Trigonal Pb2ZnSeTe2 from first principles

The starting structure is that of PbTe (Fm-3m), with 1/3 of the Pb replaced by Zn and 1/3 of the Te replaced by Se in one ordered arrangement.

VASP relaxed the cell in PBEsol, with PBE PAW potentials (Zn, Se, Te, Pb_d), a 450 eV cutoff, Gaussian smearing of 0.1 eV. A copy was also relaxed with the machine-learned potential PET-MAD-S 1.6.

Computing times, on virtual CPUs of a shared server
Method | k-points | One run
PBEsol (VASP) | 10×10×4 | 2.6 min on 1 CPU
PET-MAD-S 1.6 | n/a | under 1 s on 1 CPU
One run is the wall time to compute the 6-atom cell from scratch, at fixed geometry with those k-points, plus any analysis of its bands, orbitals and charges, which differs between methods.

A machine-learned potential finds that this structure, once disturbed, distorts and gains at least 94 meV per atom.

data_Pb2ZnSeTe2
_symmetry_space_group_name_H-M 'P3m1'
_symmetry_Int_Tables_number 156
_cell_length_a 4.284
_cell_length_b 4.284
_cell_length_c 10.712
_cell_angle_alpha 90
_cell_angle_beta 90
_cell_angle_gamma 120
loop_
_atom_site_label
_atom_site_fract_x
_atom_site_fract_y
_atom_site_fract_z
Zn1 0 0 0.4944
Se1 0.6667 0.3333 0.6484
Te1 0 0 0.0011
Te2 0.3333 0.6667 0.3829
Pb1 0.3333 0.6667 0.7996
Pb2 0.6667 0.3333 0.1736

Zn has 3 Se at 2.97 and 3 Te at 2.75 Å.

At 0 K, PET-MAD-S 1.6 finds a vibration that is very soft or unstable.

Method | Formation energy (eV/atom) | Volume per atom (Å³)
PBEsol | −0.316 | 28.37
PET-MAD-S 1.6 | −0.462 | 30.99

It has no band gap in PBEsol. Local-orbital optB88-vdW in the program CP2K has no result, as its relaxation didn't settle in 14 steps.